Relaxed structures: ZrNiCuAl

In ZrNiCuAl, every Zr atom was replaced by Ti or Nb. Each began in the structure of ZrNiCuAl, and the atoms and the lattice relaxed within its symmetry.

ZrNiCuAl (P-6m2), relaxed in optB88-vdW (VASP):
{"group": "P-6m2", "cell": {"a": 4.171, "c": 8.022}, "sites": [["Al", "2i", "2/3", "1/3", 0.259], ["Cu", "2h", "1/3", "2/3", 0.1621], ["Ni", "2g", 0, 0, 0.3307], ["Zr", "1a", 0, 0, 0], ["Zr", "1d", "1/3", "2/3", 0.5]]}

ZrNiCuAl (P-6m2), relaxed in vdW-DF3-opt1 (Quantum ESPRESSO):
{"group": "P-6m2", "cell": {"a": 4.133, "c": 7.934}, "sites": [["Al", "2i", "2/3", "1/3", 0.2582], ["Cu", "2h", "1/3", "2/3", 0.1624], ["Ni", "2g", 0, 0, 0.3309], ["Zr", "1a", 0, 0, 0], ["Zr", "1d", "1/3", "2/3", 0.5]]}

ZrNiCuAl (P-6m2), relaxed in HSE06 (our DFT code):
{"group": "P-6m2", "cell": {"a": 4.157, "c": 7.975}, "sites": [["Al", "2i", "2/3", "1/3", 0.2614], ["Cu", "2h", "1/3", "2/3", 0.1637], ["Ni", "2g", 0, 0, 0.3281], ["Zr", "1a", 0, 0, 0], ["Zr", "1d", "1/3", "2/3", 0.5]]}

ZrNiCuAl (P-6m2), relaxed in HISS (our DFT code):
{"group": "P-6m2", "cell": {"a": 4.143, "c": 7.978}, "sites": [["Al", "2i", "2/3", "1/3", 0.2613], ["Cu", "2h", "1/3", "2/3", 0.1645], ["Ni", "2g", 0, 0, 0.3276], ["Zr", "1a", 0, 0, 0], ["Zr", "1d", "1/3", "2/3", 0.5]]}

TiNiCuAl (P-6m2), relaxed in PBEsol (our DFT code):
{"group": "P-6m2", "cell": {"a": 4.045, "c": 7.507}, "sites": [["Al", "2i", "2/3", "1/3", 0.2628], ["Cu", "2h", "1/3", "2/3", 0.162], ["Ni", "2g", 0, 0, 0.3321], ["Ti", "1a", 0, 0, 0], ["Ti", "1d", "1/3", "2/3", 0.5]]}

TiNiCuAl (P-6m2), relaxed in optB88-vdW (VASP):
{"group": "P-6m2", "cell": {"a": 4.083, "c": 7.6}, "sites": [["Al", "2i", "2/3", "1/3", 0.2644], ["Cu", "2h", "1/3", "2/3", 0.1613], ["Ni", "2g", 0, 0, 0.332], ["Ti", "1a", 0, 0, 0], ["Ti", "1d", "1/3", "2/3", 0.5]]}

TiNiCuAl (P-6m2), relaxed in vdW-DF3-opt1 (Quantum ESPRESSO):
{"group": "P-6m2", "cell": {"a": 4.044, "c": 7.519}, "sites": [["Al", "2i", "2/3", "1/3", 0.2627], ["Cu", "2h", "1/3", "2/3", 0.1616], ["Ni", "2g", 0, 0, 0.3324], ["Ti", "1a", 0, 0, 0], ["Ti", "1d", "1/3", "2/3", 0.5]]}

TiNiCuAl (P-6m2), relaxed in r2SCAN+SOC (our DFT code):
{"group": "P-6m2", "cell": {"a": 4.057, "c": 7.553}, "sites": [["Al", "2i", "2/3", "1/3", 0.2658], ["Cu", "2h", "1/3", "2/3", 0.1621], ["Ni", "2g", 0, 0, 0.3312], ["Ti", "1a", 0, 0, 0], ["Ti", "1d", "1/3", "2/3", 0.5]]}

TiNiCuAl (P-6m2), relaxed in HSE06 (our DFT code):
{"group": "P-6m2", "cell": {"a": 4.067, "c": 7.535}, "sites": [["Al", "2i", "2/3", "1/3", 0.2688], ["Cu", "2h", "1/3", "2/3", 0.1627], ["Ni", "2g", 0, 0, 0.3296], ["Ti", "1a", 0, 0, 0], ["Ti", "1d", "1/3", "2/3", 0.5]]}

TiNiCuAl (P-6m2), relaxed in HISS (our DFT code):
{"group": "P-6m2", "cell": {"a": 4.052, "c": 7.505}, "sites": [["Al", "2i", "2/3", "1/3", 0.2698], ["Cu", "2h", "1/3", "2/3", 0.1632], ["Ni", "2g", 0, 0, 0.3289], ["Ti", "1a", 0, 0, 0], ["Ti", "1d", "1/3", "2/3", 0.5]]}

NbNiCuAl (P-6m2), relaxed in PBEsol (our DFT code):
{"group": "P-6m2", "cell": {"a": 4.061, "c": 7.63}, "sites": [["Al", "2i", "2/3", "1/3", 0.2559], ["Cu", "2h", "1/3", "2/3", 0.1604], ["Nb", "1a", 0, 0, 0], ["Nb", "1d", "1/3", "2/3", 0.5], ["Ni", "2g", 0, 0, 0.3347]]}

NbNiCuAl (P-6m2), relaxed in optB88-vdW (VASP):
{"group": "P-6m2", "cell": {"a": 4.098, "c": 7.724}, "sites": [["Al", "2i", "2/3", "1/3", 0.2566], ["Cu", "2h", "1/3", "2/3", 0.1598], ["Nb", "1a", 0, 0, 0], ["Nb", "1d", "1/3", "2/3", 0.5], ["Ni", "2g", 0, 0, 0.335]]}

NbNiCuAl (P-6m2), relaxed in vdW-DF3-opt1 (Quantum ESPRESSO):
{"group": "P-6m2", "cell": {"a": 4.062, "c": 7.649}, "sites": [["Al", "2i", "2/3", "1/3", 0.2558], ["Cu", "2h", "1/3", "2/3", 0.1601], ["Nb", "1a", 0, 0, 0], ["Nb", "1d", "1/3", "2/3", 0.5], ["Ni", "2g", 0, 0, 0.3351]]}

NbNiCuAl (P-6m2), relaxed in r2SCAN+SOC (our DFT code):
{"group": "P-6m2", "cell": {"a": 4.074, "c": 7.673}, "sites": [["Al", "2i", "2/3", "1/3", 0.255], ["Cu", "2h", "1/3", "2/3", 0.1606], ["Nb", "1a", 0, 0, 0], ["Nb", "1d", "1/3", "2/3", 0.5], ["Ni", "2g", 0, 0, 0.3343]]}

NbNiCuAl (P-6m2), relaxed in HSE06 (our DFT code):
{"group": "P-6m2", "cell": {"a": 4.081, "c": 7.636}, "sites": [["Al", "2i", "2/3", "1/3", 0.2578], ["Cu", "2h", "1/3", "2/3", 0.1606], ["Nb", "1a", 0, 0, 0], ["Nb", "1d", "1/3", "2/3", 0.5], ["Ni", "2g", 0, 0, 0.3331]]}

NbNiCuAl (P-6m2), relaxed in HISS (our DFT code):
{"group": "P-6m2", "cell": {"a": 4.065, "c": 7.616}, "sites": [["Al", "2i", "2/3", "1/3", 0.2583], ["Cu", "2h", "1/3", "2/3", 0.161], ["Nb", "1a", 0, 0, 0], ["Nb", "1d", "1/3", "2/3", 0.5], ["Ni", "2g", 0, 0, 0.3326]]}

TiNiCuAl (P-6m2), held on the lattice of ZrNiCuAl, relaxed in r2SCAN (our DFT code):
{"group": "P-6m2", "cell": {"a": 4.143, "c": 8.004}, "sites": [["Al", "2i", "2/3", "1/3", 0.2644], ["Cu", "2h", "1/3", "2/3", 0.1626], ["Ni", "2g", 0, 0, 0.3304], ["Ti", "1a", 0, 0, 0], ["Ti", "1d", "1/3", "2/3", 0.5]]}

TiNiCuAl (P-6m2), held on the lattice of ZrNiCuAl, relaxed in PBEsol (our DFT code):
{"group": "P-6m2", "cell": {"a": 4.133, "c": 7.917}, "sites": [["Al", "2i", "2/3", "1/3", 0.2635], ["Cu", "2h", "1/3", "2/3", 0.1623], ["Ni", "2g", 0, 0, 0.3312], ["Ti", "1a", 0, 0, 0], ["Ti", "1d", "1/3", "2/3", 0.5]]}

TiNiCuAl (P-6m2), held on the lattice of ZrNiCuAl, relaxed in optB88-vdW (VASP):
{"group": "P-6m2", "cell": {"a": 4.171, "c": 8.023}, "sites": [["Al", "2i", "2/3", "1/3", 0.2655], ["Cu", "2h", "1/3", "2/3", 0.1612], ["Ni", "2g", 0, 0, 0.3312], ["Ti", "1a", 0, 0, 0], ["Ti", "1d", "1/3", "2/3", 0.5]]}

TiNiCuAl (P-6m2), held on the lattice of ZrNiCuAl, relaxed in vdW-DF3-opt1 (Quantum ESPRESSO):
{"group": "P-6m2", "cell": {"a": 4.133, "c": 7.934}, "sites": [["Al", "2i", "2/3", "1/3", 0.2633], ["Cu", "2h", "1/3", "2/3", 0.1616], ["Ni", "2g", 0, 0, 0.3317], ["Ti", "1a", 0, 0, 0], ["Ti", "1d", "1/3", "2/3", 0.5]]}

TiNiCuAl (P-6m2), held on the lattice of ZrNiCuAl, relaxed in r2SCAN+SOC (our DFT code):
{"group": "P-6m2", "cell": {"a": 4.144, "c": 8.0}, "sites": [["Al", "2i", "2/3", "1/3", 0.266], ["Cu", "2h", "1/3", "2/3", 0.1626], ["Ni", "2g", 0, 0, 0.3301], ["Ti", "1a", 0, 0, 0], ["Ti", "1d", "1/3", "2/3", 0.5]]}

TiNiCuAl (P-6m2), held on the lattice of ZrNiCuAl, relaxed in HSE06 (our DFT code):
{"group": "P-6m2", "cell": {"a": 4.157, "c": 7.975}, "sites": [["Al", "2i", "2/3", "1/3", 0.2701], ["Cu", "2h", "1/3", "2/3", 0.1634], ["Ni", "2g", 0, 0, 0.3282], ["Ti", "1a", 0, 0, 0], ["Ti", "1d", "1/3", "2/3", 0.5]]}

TiNiCuAl (P-6m2), held on the lattice of ZrNiCuAl, relaxed in HISS (our DFT code):
{"group": "P-6m2", "cell": {"a": 4.142, "c": 7.979}, "sites": [["Al", "2i", "2/3", "1/3", 0.2708], ["Cu", "2h", "1/3", "2/3", 0.1641], ["Ni", "2g", 0, 0, 0.3276], ["Ti", "1a", 0, 0, 0], ["Ti", "1d", "1/3", "2/3", 0.5]]}
